Relaxed structures: Fe7Co5Pd2

The amount of Ir in Fe7Co5Pd2 was varied, by putting it in place of one Co atom (13-fold site) in cells of 28 and 14 atoms. In each cell the atoms and the lattice relaxed.

Fe7Co5Pd2 (P4/mmm), spin-polarized, relaxed in HSE06:
{"group": "P4/mmm", "cell": {"a": 2.859, "c": 21.437}, "sites": [["Co", "1d", 0.5, 0.5, 0.5], ["Co", "2h", 0.5, 0.5, 0.0672], ["Co", "2h", 0.5, 0.5, 0.2022], ["Fe", "1a", 0, 0, 0], ["Fe", "2g", 0, 0, 0.1337], ["Fe", "2g", 0, 0, 0.2682], ["Fe", "2g", 0, 0, 0.4318], ["Pd", "2h", 0.5, 0.5, 0.3497]]}

Ir substituting for Co (13-fold site) in Fe7Co5Pd2 (P4/mmm), 10% Ir, spin-polarized, relaxed in PBEsol:
28
Lattice="-2.7379 2.7379 0 -2.7379 -2.7379 0 2.7379 0 22.0824" pbc="T T T"
Co -1.369 1.369 1.348
Co -1.369 -1.369 1.351
Fe -2.738 0 2.8
Fe 0 0 2.8
Co -1.369 1.369 4.331
Ir -1.369 -1.369 4.387
Fe -2.738 0 6.026
Fe 0 0 6.026
Pd -1.369 1.369 7.849
Pd -1.369 -1.369 7.853
Fe -2.738 0 9.647
Fe 0 0 9.647
Co -1.369 -1.369 11.109
Co -1.369 1.369 11.108
Fe -2.738 0 12.574
Fe 0 0 12.574
Pd -1.369 -1.369 14.379
Pd -1.369 1.369 14.381
Fe -2.738 0 16.191
Fe 0 0 16.191
Co -1.369 -1.369 17.687
Co -1.369 1.369 17.688
Fe -2.738 0 19.102
Fe 0 0 19.102
Co -1.369 -1.369 20.547
Co -1.369 1.369 20.546
Fe -2.738 0 21.995
Fe 0 0 21.995

Ir substituting for Co (13-fold site) in Fe7Co5Pd2 (P4/mmm), 20% Ir, spin-polarized, relaxed in PBEsol:
14
Lattice="2.7203 0 0 0 2.7203 0 0 0 22.5185" pbc="T T T"
Co 1.36 1.36 1.263
Fe 0 0 2.769
Ir 1.36 1.36 4.498
Fe 0 0 6.261
Pd 1.36 1.36 8.099
Fe 0 0 9.902
Co 1.36 1.36 11.372
Fe 0 0 12.852
Pd 1.36 1.36 14.673
Fe 0 0 16.499
Co 1.36 1.36 18.011
Fe 0 0 19.437
Co 1.36 1.36 20.897
Fe 0 0 22.358

Ir substituting for Co (13-fold site) in Fe7Co5Pd2 (P4/mmm), 20% Ir, spin-polarized, relaxed in HSE06 (doubtful: it relaxed to a cell whose proportions differ from the given one's by over 8%):
14
Lattice="2.889 0 0 0 2.889 0 0 0 21.5157" pbc="T T T"
Co 1.444 1.444 1.325
Fe 0 0 2.729
Ir 1.444 1.444 4.317
Fe 0 0 5.969
Pd 1.444 1.444 7.766
Fe 0 0 9.449
Co 1.444 1.444 10.849
Fe 0 0 12.257
Pd 1.444 1.444 14.001
Fe 0 0 15.7
Co 1.444 1.444 17.096
Fe 0 0 18.549
Co 1.444 1.444 19.969
Fe 0 0 21.393
